Ru3Sb4 (C2/m)

The starting structure is that of Ni3Sn4 (C2/m), with Ni replaced by Ru and Sn replaced by Sb.

Structure relaxed by PBEsol in the program VASP. Relaxed separately: the machine-learned potential PET-OMAD-S.

Computing times, on virtual CPUs of a shared server
Method | k-points | One run
PBEsol (VASP) | 9×9×7 | 4 min on 4 CPUs
PET-OMAD-S | n/a | under 1 s on 1 CPU
One run is the wall time to compute the 7-atom cell from scratch, at fixed geometry with those k-points, plus any analysis of its bands, orbitals and charges, which differs between methods.

The density of states is a broadened average over interpolated bands, and can be 20% or more from the value at the Fermi level itself. The k-mesh alone can make changes of about 3% in the density of states, so its trend here is hardly resolved.

The crystal is monoclinic (C2/m). Its primitive cell in extended XYZ format, in Å:
7
Lattice="-2.051 -1.5984 6.0229 2.051 -1.5984 6.0229 0 5.5382 0.0003" pbc="T T T"
Ru 0 0 0
Ru 0 1.272 9.288
Ru 0 1.07 2.759
Sb 0 -0.094 6.94
Sb 0 2.435 5.106
Sb 0 -1.67 9.961
Sb 0 4.012 2.085

At 0 K, PET-OMAD-S finds no imaginary vibration in a supercell of 56 atoms.

Property | Method and value
Formation energy (eV/atom) | PBEsol gives −0.119, PET-OMAD-S gives −0.111
Volume per atom (Å³) | PBEsol gives 19.55, PET-OMAD-S gives 19.45
Bulk modulus (GPa) | PET-OMAD-S gives 131
Density of states at E_F (states/eV per atom) | PBEsol gives 0.57

It has no band gap in PBEsol, and the states at the Fermi level are mainly Ru d.